Relaxed structures: TiSSe

Sheets with different numbers of (0001) layers were taken from layered TiSSe, stacked as in the bulk. Each sheet stands free in vacuum, and its atoms and in-plane lattice relaxed.

A sheet of TiSSe (P3m1), 3 layers, relaxed in PBE+D3(BJ) (VASP):
9
Lattice="3.4165 0 0 -1.7082 2.9588 0 0 0 27.4637" pbc="T T F"
Se 0 1.973 6.45
Ti 0 0 8.091
S 1.708 0.986 9.449
Se 0 1.973 12.239
Ti 0 0 13.866
S 1.708 0.986 15.228
Se 0 1.973 18.011
Ti 0 0 19.639
S 1.708 0.986 21.005
